Computed properties of Y3Sc3AsTe5 (Cm)

This crystal was built from Sc6AsS5 (C2/m) by replacing 50% of the Sc by Y in an ordered pattern, then replacing S by Te.

How was it computed?
Our DFT code relaxed the cell in r2SCAN, with our DFT code's soft PAW datasets, plane waves to 500 eV, Gaussian smearing of 0.1 eV. A copy was also relaxed with the hybrid HSE06 (our DFT code), PBEsol (our DFT code) and the machine-learned potential PET-MAD-S 1.6.

Computing times, on virtual CPUs of a shared AMD EPYC server
Method | k-points | One run
r2SCAN (our DFT code) | 6×6×5 | 1.7 min on 2 CPUs
r2SCAN (VASP) | 6×6×5 | not given
PBEsol (our DFT code) | 6×6×5 | 2 min on 1 CPU
v2-sregTM (VASP) | 6×6×5 | not given
r2SCAN+rVV10 (our DFT code) | 6×6×5 | 90 s on 2 CPUs
HSE06 (our DFT code) | 6×6×5 | 86 s on 12 CPUs
PET-MAD-S 1.6 | n/a | under 1 s on 1 CPU
One run is the wall time to compute the 12-atom cell from scratch, at fixed geometry with those k-points, plus any analysis of its bands, orbitals and charges, which differs between methods.

HSE06 tends to make a metal's bands too wide and its moments too large, so a GGA is often nearer to measurement. The density of states is a broadened average over interpolated bands, and can be 20% or more from the value at the Fermi level itself.

Where are the atoms?
data_Y3Sc3AsTe5
_symmetry_space_group_name_H-M 'Cm'
_symmetry_Int_Tables_number 8
_cell_length_a 7.33
_cell_length_b 12.752
_cell_length_c 7.314
_cell_angle_alpha 90
_cell_angle_beta 109.16
_cell_angle_gamma 90
loop_
_atom_site_label
_atom_site_fract_x
_atom_site_fract_y
_atom_site_fract_z
Te1 0.5179 0 0.5054
Te2 0.004 0.3341 0.9937
Te3 0.4868 0.3263 0.5018
Sc1 0.7763 0 0.2249
Y1 0.2227 0 0.758
Y2 0.228 0.1512 0.2334
Sc2 0.2769 0.3519 0.7783
As1 0.9919 0 0.9973

What does the calculation predict?
Method | Formation energy (eV/atom) | Volume per atom (Å³) | Bulk modulus (GPa) | Density of states within 0.4 eV of E_F (states/eV per atom)
r2SCAN | −1.504 | 26.91 | n/a | 0.49
HSE06 | −1.481 | 26.54 | n/a | 0.39
PBEsol | −1.342 | 25.69 | n/a | 0.52
PET-MAD-S 1.6 | −1.508 | 26.82 | 58 | n/a

It has no band gap in r2SCAN, and the states at the Fermi level are mainly Sc d and Y d. It has none in HSE06 either.

What is known of its stability?
At 0 K, PET-MAD-S 1.6 finds no imaginary vibration at the zone centre.